Relaxed structures: PbSnO2

Sheets with different numbers of layers were taken from layered PbSnO2, stacked as in the bulk. Each sheet stands free in vacuum, and its atoms and in-plane lattice relaxed.

PbSnO2 (P21/m), relaxed in rev-vdW-DF2 (VASP):
{"group": "P2_1/m", "cell": {"a": 6.192, "b": 4.077, "c": 6.319, "beta": 105.71}, "sites": [["O", "2e", 0.1371, 0.25, 0.1365], ["O", "2e", 0.4058, 0.75, 0.3708], ["Pb", "2e", 0.0017, 0.75, 0.2445], ["Sn", "2e", 0.4979, 0.25, 0.2688]]}

A sheet of PbSnO2 (P21/m), 1 layer, relaxed in rev-vdW-DF2 (VASP):
8
Lattice="4.1112 0 0 0 7.3599 0 0 0 15.4294" pbc="T T F"
Pb 3.083 0.937 6.472
Sn 3.083 4.578 6.566
O 1.028 0.99 7.629
O 1.028 4.532 7.558
O 3.083 6.37 7.801
O 3.083 2.827 7.871
Sn 1.028 2.782 8.863
Pb 1.028 6.423 8.957

A sheet of PbSnO2 (P21/m), 2 layers, relaxed in rev-vdW-DF2 (VASP):
16
Lattice="4.0814 0 0 0 7.473 0 0 0 20.3293" pbc="T T F"
Pb 3.061 0.959 6.407
Sn 3.061 4.633 6.473
O 1.02 4.576 7.473
O 1.02 1.016 7.59
O 3.061 6.462 7.658
O 3.061 2.869 7.795
Sn 1.02 2.831 8.774
Pb 1.02 6.526 8.858
Pb 3.061 4.58 11.471
Sn 3.061 0.803 11.555
O 1.02 0.764 12.534
O 3.061 2.618 12.739
O 1.02 4.644 12.671
O 3.061 6.53 12.856
Pb 1.02 2.674 13.923
Sn 1.02 6.473 13.857
